Relaxed structures: Mg3Zn4S5Se2

In Mg3Zn4S5Se2, every Zn atom was replaced by Cu, Cd or Hg. Each began in the structure of Mg3Zn4S5Se2, and the atoms and the lattice relaxed within its symmetry.

Mg3Zn4S5Se2 (R3m), relaxed in r2SCAN+rVV10 (our DFT code):
{"group": "R3m", "cell": {"a": 3.921, "c": 67.978}, "sites": [["Mg", "3a", 0, 0, 0.4759], ["Mg", "3a", 0, 0, 0.7159], ["Mg", "3a", 0, 0, 0.9964], ["S", "3a", 0, 0, 0.0616], ["S", "3a", 0, 0, 0.2489], ["S", "3a", 0, 0, 0.4399], ["S", "3a", 0, 0, 0.5374], ["S", "3a", 0, 0, 0.9604], ["Se", "3a", 0, 0, 0.1577], ["Se", "3a", 0, 0, 0.6783], ["Zn", "3a", 0, 0, 0.0959], ["Zn", "3a", 0, 0, 0.1936], ["Zn", "3a", 0, 0, 0.2831], ["Zn", "3a", 0, 0, 0.5717]]}

Mg3Zn4S5Se2 (R3m), relaxed in HSEsol (our DFT code):
{"group": "R3m", "cell": {"a": 3.914, "c": 67.86}, "sites": [["Mg", "3a", 0, 0, 0.4759], ["Mg", "3a", 0, 0, 0.7159], ["Mg", "3a", 0, 0, 0.9964], ["S", "3a", 0, 0, 0.0617], ["S", "3a", 0, 0, 0.2489], ["S", "3a", 0, 0, 0.4399], ["S", "3a", 0, 0, 0.5373], ["S", "3a", 0, 0, 0.9605], ["Se", "3a", 0, 0, 0.1577], ["Se", "3a", 0, 0, 0.6783], ["Zn", "3a", 0, 0, 0.0959], ["Zn", "3a", 0, 0, 0.1935], ["Zn", "3a", 0, 0, 0.2831], ["Zn", "3a", 0, 0, 0.5716]]}

Mg3Cu4S5Se2 (R3m), relaxed in PBEsol (our DFT code):
{"group": "R3m", "cell": {"a": 3.786, "c": 67.302}, "sites": [["Cu", "3a", 0, 0, 0.4277], ["Cu", "3a", 0, 0, 0.7181], ["Cu", "3a", 0, 0, 0.8042], ["Cu", "3a", 0, 0, 0.9032], ["Mg", "3a", 0, 0, 0.0068], ["Mg", "3a", 0, 0, 0.2842], ["Mg", "3a", 0, 0, 0.5244], ["S", "3a", 0, 0, 0.043], ["S", "3a", 0, 0, 0.4609], ["S", "3a", 0, 0, 0.5604], ["S", "3a", 0, 0, 0.7516], ["S", "3a", 0, 0, 0.937], ["Se", "3a", 0, 0, 0.3225], ["Se", "3a", 0, 0, 0.8393]]}

Mg3Hg4S5Se2 (R3m), relaxed in r2SCAN+rVV10 (our DFT code):
{"group": "R3m", "cell": {"a": 4.159, "c": 70.786}, "sites": [["Hg", "3a", 0, 0, 0.4277], ["Hg", "3a", 0, 0, 0.713], ["Hg", "3a", 0, 0, 0.8094], ["Hg", "3a", 0, 0, 0.9059], ["Mg", "3a", 0, 0, 0.2848], ["Mg", "3a", 0, 0, 0.5255], ["Mg", "3a", 0, 0, 0.9998], ["S", "3a", 0, 0, 0.0342], ["S", "3a", 0, 0, 0.4638], ["S", "3a", 0, 0, 0.5601], ["S", "3a", 0, 0, 0.749], ["S", "3a", 0, 0, 0.942], ["Se", "3a", 0, 0, 0.3211], ["Se", "3a", 0, 0, 0.847]]}

Mg3Hg4S5Se2 (R3m), relaxed in SCAN+rVV10 (VASP):
{"group": "R3m", "cell": {"a": 4.152, "c": 70.623}, "sites": [["Hg", "3a", 0, 0, 0.4277], ["Hg", "3a", 0, 0, 0.7129], ["Hg", "3a", 0, 0, 0.8095], ["Hg", "3a", 0, 0, 0.9059], ["Mg", "3a", 0, 0, 0.2847], ["Mg", "3a", 0, 0, 0.5255], ["Mg", "3a", 0, 0, 0.9998], ["S", "3a", 0, 0, 0.0342], ["S", "3a", 0, 0, 0.4638], ["S", "3a", 0, 0, 0.5601], ["S", "3a", 0, 0, 0.7489], ["S", "3a", 0, 0, 0.9421], ["Se", "3a", 0, 0, 0.321], ["Se", "3a", 0, 0, 0.8471]]}

Mg3Hg4S5Se2 (R3m), relaxed in HSEsol (our DFT code):
{"group": "R3m", "cell": {"a": 4.139, "c": 70.332}, "sites": [["Hg", "3a", 0, 0, 0.0943], ["Hg", "3a", 0, 0, 0.1908], ["Hg", "3a", 0, 0, 0.2869], ["Hg", "3a", 0, 0, 0.5723], ["Mg", "3a", 0, 0, 0.4746], ["Mg", "3a", 0, 0, 0.7153], ["Mg", "3a", 0, 0, 0], ["S", "3a", 0, 0, 0.0583], ["S", "3a", 0, 0, 0.2508], ["S", "3a", 0, 0, 0.4398], ["S", "3a", 0, 0, 0.5362], ["S", "3a", 0, 0, 0.9653], ["Se", "3a", 0, 0, 0.1533], ["Se", "3a", 0, 0, 0.6789]]}
